Ru2PtAgAl (I4mm)

Ru2PtAgAl was built from Ru2PtCuAl (I4mm; itself made from Ru2Al3 by substitution) by replacing Cu by Ag.

Method
The geometry is from PBEsol (Quantum ESPRESSO, 50 Ry cutoff) under symmetry constraints. Values from the machine-learned potential SevenNet-l3i5 and PBE (VASP) follow a separate relaxation.

Computing times, on virtual CPUs of a shared server
Method | k-points | One run
PBEsol (Quantum ESPRESSO) | 12×12×12 | 1.8 min on 8 CPUs
PBE (VASP) | 12×12×12 | not given
r2SCAN (VASP) | 12×12×12 | not given
SevenNet-l3i5 | n/a | under 1 s on 1 CPU
One run is the wall time to compute the 5-atom cell from scratch, at fixed geometry with those k-points, plus any analysis of its bands, orbitals and charges, which differs between methods.

A machine-learned potential finds that this structure, once disturbed, distorts and gains at least 16 meV per atom. The density of states is a broadened average over interpolated bands, and can be 20% or more from the value at the Fermi level itself.

Structure
data_Ru2PtAgAl
_symmetry_space_group_name_H-M 'I4mm'
_symmetry_Int_Tables_number 107
_cell_length_a 2.861
_cell_length_b 2.861
_cell_length_c 17.504
_cell_angle_alpha 90
_cell_angle_beta 90
_cell_angle_gamma 90
loop_
_atom_site_label
_atom_site_fract_x
_atom_site_fract_y
_atom_site_fract_z
Al1 0 0 0
Ag1 0 0 0.8043
Ru1 0 0 0.4164
Ru2 0 0 0.5888
Pt1 0 0 0.1906

Properties
Method | Formation energy (eV/atom) | Volume per atom (Å³) | Bulk modulus (GPa) | Density of states at E_F (states/eV per atom)
PBEsol | −0.017 | 14.32 | n/a | 1.13
SevenNet-l3i5 | −0.077 | 15.06 | 167 | n/a
PBE | −0.034 | 14.90 | n/a | 1.18

It has no band gap in PBEsol, and the states at the Fermi level are mainly Ru d.

Stability
At 0 K, SevenNet-l3i5 finds it unstable, with imaginary vibration in a supercell of 80 atoms (down to 95i cm⁻¹).